Relaxed structures: CaAuAs

In CaAuAs, a fraction x of the As atoms was replaced by P. Every composition used one cell of 12 atoms with 4 of these sites, and the atoms and the lattice relaxed.

CaAuAs (Amm2), relaxed in r2SCAN (our DFT code):
{"group": "Amm2", "cell": {"a": 4.136, "b": 4.367, "c": 7.554}, "sites": [["As", "2b", 0.5, 0, 0.6669], ["Au", "2b", 0.5, 0, 0.3332], ["Ca", "2a", 0, 0, 0.9999]]}

CaAuAs (Amm2), relaxed in PBEsol (our DFT code):
{"group": "Amm2", "cell": {"a": 4.092, "b": 4.334, "c": 7.506}, "sites": [["As", "2a", 0, 0, 0.6668], ["Au", "2a", 0, 0, 0.3334], ["Ca", "2b", 0.5, 0, 0.9999]]}

CaAuAs (Amm2), relaxed in AM05 (VASP):
{"group": "Amm2", "cell": {"a": 4.114, "b": 4.334, "c": 7.505}, "sites": [["As", "2a", 0, 0, 0.6668], ["Au", "2a", 0, 0, 0.3333], ["Ca", "2b", 0.5, 0, 0.9999]]}

CaAuAs (Amm2), relaxed in TM (VASP):
{"group": "Amm2", "cell": {"a": 4.059, "b": 4.355, "c": 7.529}, "sites": [["As", "2b", 0.5, 0, 0.333], ["Au", "2b", 0.5, 0, 0.6668], ["Ca", "2a", 0, 0, 0.0002]]}

CaAuAs (Amm2), relaxed in r2SCAN+SOC (our DFT code):
{"group": "Amm2", "cell": {"a": 4.139, "b": 4.352, "c": 7.534}, "sites": [["As", "2b", 0.5, 0, 0.6668], ["Au", "2b", 0.5, 0, 0.3333], ["Ca", "2a", 0, 0, 0.9999]]}

CaAuAs (Amm2), relaxed in HSE06 (our DFT code):
{"group": "Amm2", "cell": {"a": 4.152, "b": 4.371, "c": 7.577}, "sites": [["As", "2b", 0.5, 0, 0.6665], ["Au", "2b", 0.5, 0, 0.3334], ["Ca", "2a", 0, 0, 0.0001]]}

CaAuAs (Amm2), relaxed in HISS (our DFT code):
{"group": "Amm2", "cell": {"a": 4.156, "b": 4.356, "c": 7.563}, "sites": [["As", "2a", 0, 0, 0.6663], ["Au", "2a", 0, 0, 0.3336], ["Ca", "2b", 0.5, 0, 0.0002]]}

CaAuAs (started in Amm2), relaxed in LDA (SIESTA):
{"group": "P-6m2", "cell": {"a": 4.33, "c": 3.991}, "sites": [["As", "1c", "1/3", "2/3", 0], ["Au", "1a", 0, 0, 0], ["Ca", "1f", "2/3", "1/3", 0.5]]}

Ca4Au4As3P (Fmm2), relaxed in PBEsol (our DFT code):
{"group": "Fmm2", "cell": {"a": 8.18, "b": 8.584, "c": 14.883}, "sites": [["As", "4a", 0, 0, 0.0848], ["As", "8c", 0, 0.2476, 0.3326], ["Au", "4a", 0, 0, 0.4231], ["Au", "4a", 0, 0, 0.9165], ["Au", "8c", 0, 0.2403, 0.6637], ["Ca", "8b", 0.25, 0.25, 0.0004], ["Ca", "8d", 0.2487, 0, 0.2495], ["P", "4a", 0, 0, 0.5833]]}

Ca4Au4As3P (Fmm2), relaxed in AM05 (VASP):
{"group": "Fmm2", "cell": {"a": 8.221, "b": 8.586, "c": 14.876}, "sites": [["As", "4a", 0, 0, 0.0848], ["As", "8c", 0, 0.2476, 0.3326], ["Au", "4a", 0, 0, 0.4232], ["Au", "4a", 0, 0, 0.9165], ["Au", "8c", 0, 0.2401, 0.6636], ["Ca", "8b", 0.25, 0.25, 0.0004], ["Ca", "8d", 0.2486, 0, 0.2495], ["P", "4a", 0, 0, 0.5834]]}

Ca4Au4As3P (Fmm2), relaxed in r2SCAN+SOC (our DFT code):
{"group": "Fmm2", "cell": {"a": 8.267, "b": 8.624, "c": 14.936}, "sites": [["As", "4a", 0, 0, 0.0848], ["As", "8c", 0, 0.2477, 0.3326], ["Au", "4a", 0, 0, 0.4233], ["Au", "4a", 0, 0, 0.9165], ["Au", "8c", 0, 0.24, 0.6635], ["Ca", "8b", 0.25, 0.25, 0.0003], ["Ca", "8d", 0.2489, 0, 0.2496], ["P", "4a", 0, 0, 0.5834]]}

Ca4Au4As3P (Fmm2), relaxed in HSE06 (our DFT code):
{"group": "Fmm2", "cell": {"a": 8.286, "b": 8.662, "c": 15.021}, "sites": [["As", "4a", 0, 0, 0.0847], ["As", "8c", 0, 0.2478, 0.3325], ["Au", "4a", 0, 0, 0.423], ["Au", "4a", 0, 0, 0.9166], ["Au", "8c", 0, 0.2404, 0.6637], ["Ca", "8b", 0.25, 0.25, 0.0004], ["Ca", "8d", 0.2486, 0, 0.2496], ["P", "4a", 0, 0, 0.5832]]}

Ca4Au4As3P (Fmm2), relaxed in HISS (our DFT code):
{"group": "Fmm2", "cell": {"a": 8.288, "b": 8.638, "c": 14.998}, "sites": [["As", "4a", 0, 0, 0.0846], ["As", "8c", 0, 0.2479, 0.3324], ["Au", "4a", 0, 0, 0.4229], ["Au", "4a", 0, 0, 0.9167], ["Au", "8c", 0, 0.2404, 0.6638], ["Ca", "8b", 0.25, 0.25, 0.0005], ["Ca", "8d", 0.2486, 0, 0.2497], ["P", "4a", 0, 0, 0.583]]}

Ca2Au2AsP (Cm), relaxed in r2SCAN (our DFT code):
{"group": "Cm", "cell": {"a": 8.578, "b": 8.241, "c": 4.283, "beta": 119.9}, "sites": [["As", "2a", 0.4141, 0, 0.6643], ["Au", "2a", 0.0703, 0, 0.3204], ["Au", "2a", 0.0969, 0.5, 0.3465], ["Ca", "4b", 0.2495, 0.248, 0.9994], ["P", "2a", 0.4197, 0.5, 0.6701]]}

Ca2Au2AsP (Cm), relaxed in PBEsol (our DFT code):
{"group": "Cm", "cell": {"a": 8.508, "b": 8.172, "c": 4.252, "beta": 119.92}, "sites": [["As", "2a", 0.0857, 0.5, 0.3356], ["Au", "2a", 0.4036, 0, 0.6539], ["Au", "2a", 0.4293, 0.5, 0.6794], ["Ca", "4b", 0.2505, 0.252, 0.0006], ["P", "2a", 0.0803, 0, 0.33]]}

Ca2Au2AsP (Cm), relaxed in AM05 (VASP):
{"group": "Cm", "cell": {"a": 8.508, "b": 8.211, "c": 4.249, "beta": 119.93}, "sites": [["As", "2a", 0.0858, 0.5, 0.3357], ["Au", "2a", 0.4032, 0, 0.6533], ["Au", "2a", 0.4296, 0.5, 0.6797], ["Ca", "4b", 0.2505, 0.2521, 0.0006], ["P", "2a", 0.0803, 0, 0.3302]]}

Ca2Au2AsP (Cm), relaxed in TM (VASP):
{"group": "Cm", "cell": {"a": 8.552, "b": 8.103, "c": 4.272, "beta": 119.95}, "sites": [["As", "2a", 0.4142, 0, 0.6642], ["Au", "2a", 0.0713, 0, 0.3213], ["Au", "2a", 0.0957, 0.5, 0.3457], ["Ca", "4b", 0.2496, 0.2489, 0.9995], ["P", "2a", 0.4196, 0.5, 0.6697]]}

Ca2Au2AsP (started in Cm), relaxed in r2SCAN+SOC (our DFT code):
{"group": "Imm2", "cell": {"a": 4.268, "b": 8.253, "c": 7.409}, "sites": [["As", "2a", 0, 0, 0.6643], ["Au", "2a", 0, 0, 0.3204], ["Au", "2b", 0, 0.5, 0.3469], ["Ca", "4d", 0, 0.2519, 0.9996], ["P", "2b", 0, 0.5, 0.6696]]}

Ca2Au2AsP (Cm), relaxed in HSE06 (our DFT code):
{"group": "Cm", "cell": {"a": 8.592, "b": 8.262, "c": 4.295, "beta": 119.96}, "sites": [["As", "2a", 0.0855, 0.5, 0.3354], ["Au", "2a", 0.4038, 0, 0.654], ["Au", "2a", 0.4293, 0.5, 0.6793], ["Ca", "4b", 0.2506, 0.2521, 0.0007], ["P", "2a", 0.0803, 0, 0.33]]}

Ca2Au2AsP (Cm), relaxed in HISS (our DFT code):
{"group": "Cm", "cell": {"a": 8.567, "b": 8.262, "c": 4.288, "beta": 119.93}, "sites": [["As", "2a", 0.0852, 0.5, 0.3349], ["Au", "2a", 0.4039, 0, 0.6547], ["Au", "2a", 0.4294, 0.5, 0.6794], ["Ca", "4b", 0.2506, 0.2521, 0.001], ["P", "2a", 0.0801, 0, 0.3291]]}

Ca2Au2AsP (Cm), relaxed in LDA (SIESTA):
{"group": "Cm", "cell": {"a": 8.49, "b": 8.016, "c": 4.236, "beta": 119.91}, "sites": [["As", "2a", 0.4135, 0, 0.6637], ["Au", "2a", 0.0689, 0, 0.319], ["Au", "2a", 0.0985, 0.5, 0.3484], ["Ca", "4b", 0.2495, 0.2476, 0.9993], ["P", "2a", 0.4202, 0.5, 0.6703]]}

Ca4Au4AsP3 (Fmm2), relaxed in PBEsol (our DFT code):
{"group": "Fmm2", "cell": {"a": 8.164, "b": 8.423, "c": 14.611}, "sites": [["As", "4a", 0, 0, 0.0833], ["Au", "4a", 0, 0, 0.417], ["Au", "4a", 0, 0, 0.9107], ["Au", "8c", 0, 0.2405, 0.6696], ["Ca", "8b", 0.25, 0.25, 0.4994], ["Ca", "8d", 0.2474, 0, 0.2507], ["P", "4a", 0, 0, 0.582], ["P", "8c", 0, 0.2482, 0.3338]]}

Ca4Au4AsP3 (Fmm2), relaxed in AM05 (VASP):
{"group": "Fmm2", "cell": {"a": 8.197, "b": 8.421, "c": 14.598}, "sites": [["As", "4a", 0, 0, 0.0833], ["Au", "4a", 0, 0, 0.417], ["Au", "4a", 0, 0, 0.9105], ["Au", "8c", 0, 0.2403, 0.6697], ["Ca", "8b", 0.25, 0.25, 0.4994], ["Ca", "8d", 0.2473, 0, 0.2506], ["P", "4a", 0, 0, 0.5821], ["P", "8c", 0, 0.2482, 0.3339]]}

Ca4Au4AsP3 (Fmm2), relaxed in r2SCAN+SOC (our DFT code):
{"group": "Fmm2", "cell": {"a": 8.238, "b": 8.466, "c": 14.67}, "sites": [["As", "4a", 0, 0, 0.0833], ["Au", "4a", 0, 0, 0.4169], ["Au", "4a", 0, 0, 0.9105], ["Au", "8c", 0, 0.2403, 0.6697], ["Ca", "8b", 0.25, 0.25, 0.4995], ["Ca", "8d", 0.2476, 0, 0.2505], ["P", "4a", 0, 0, 0.5821], ["P", "8c", 0, 0.2483, 0.3339]]}

Ca4Au4AsP3 (Fmm2), relaxed in HSE06 (our DFT code):
{"group": "Fmm2", "cell": {"a": 8.238, "b": 8.514, "c": 14.758}, "sites": [["As", "4a", 0, 0, 0.0833], ["Au", "4a", 0, 0, 0.417], ["Au", "4a", 0, 0, 0.9107], ["Au", "8c", 0, 0.2406, 0.6696], ["Ca", "8b", 0.25, 0.25, 0.4995], ["Ca", "8d", 0.2473, 0, 0.2506], ["P", "4a", 0, 0, 0.5821], ["P", "8c", 0, 0.2483, 0.3338]]}

Ca4Au4AsP3 (Fmm2), relaxed in HISS (our DFT code):
{"group": "Fmm2", "cell": {"a": 8.234, "b": 8.492, "c": 14.742}, "sites": [["As", "4a", 0, 0, 0.0832], ["Au", "4a", 0, 0, 0.417], ["Au", "4a", 0, 0, 0.9109], ["Au", "8c", 0, 0.2405, 0.6696], ["Ca", "8b", 0.25, 0.25, 0.4996], ["Ca", "8d", 0.2474, 0, 0.2507], ["P", "4a", 0, 0, 0.5819], ["P", "8c", 0, 0.2483, 0.3337]]}

CaAuP (Amm2), relaxed in r2SCAN (our DFT code):
{"group": "Amm2", "cell": {"a": 4.102, "b": 4.212, "c": 7.294}, "sites": [["Au", "2b", 0.5, 0, 0.6666], ["Ca", "2a", 0, 0, 0.0001], ["P", "2b", 0.5, 0, 0.3333]]}

CaAuP (Amm2), relaxed in PBEsol (our DFT code):
{"group": "Amm2", "cell": {"a": 4.074, "b": 4.174, "c": 7.236}, "sites": [["Au", "2b", 0.5, 0, 0.3334], ["Ca", "2a", 0, 0, 0.0001], ["P", "2b", 0.5, 0, 0.6666]]}

CaAuP (Amm2), relaxed in AM05 (VASP):
{"group": "Amm2", "cell": {"a": 4.089, "b": 4.172, "c": 7.23}, "sites": [["Au", "2b", 0.5, 0, 0.3334], ["Ca", "2a", 0, 0, 0], ["P", "2b", 0.5, 0, 0.6666]]}

CaAuP (Amm2), relaxed in TM (VASP):
{"group": "Amm2", "cell": {"a": 4.03, "b": 4.198, "c": 7.282}, "sites": [["Au", "2b", 0.5, 0, 0.3335], ["Ca", "2a", 0, 0, 0.0001], ["P", "2b", 0.5, 0, 0.6665]]}

CaAuP (Amm2), relaxed in r2SCAN+SOC (our DFT code):
{"group": "Amm2", "cell": {"a": 4.11, "b": 4.195, "c": 7.267}, "sites": [["Au", "2b", 0.5, 0, 0.3334], ["Ca", "2a", 0, 0, 0], ["P", "2b", 0.5, 0, 0.6667]]}

CaAuP (started in Amm2), relaxed in HSE06 (our DFT code):
{"group": "P-6m2", "cell": {"a": 4.221, "c": 4.105}, "sites": [["Au", "1d", "1/3", "2/3", 0.5], ["Ca", "1a", 0, 0, 0], ["P", "1f", "2/3", "1/3", 0.5]]}

CaAuP (Amm2), relaxed in HISS (our DFT code):
{"group": "Amm2", "cell": {"a": 4.101, "b": 4.211, "c": 7.305}, "sites": [["Au", "2b", 0.5, 0, 0.3335], ["Ca", "2a", 0, 0, 0.0002], ["P", "2b", 0.5, 0, 0.6664]]}

CaAuP (started in Amm2), relaxed in LDA (SIESTA):
{"group": "P-6m2", "cell": {"a": 4.157, "c": 4.014}, "sites": [["Au", "1a", 0, 0, 0], ["Ca", "1f", "2/3", "1/3", 0.5], ["P", "1c", "1/3", "2/3", 0]]}
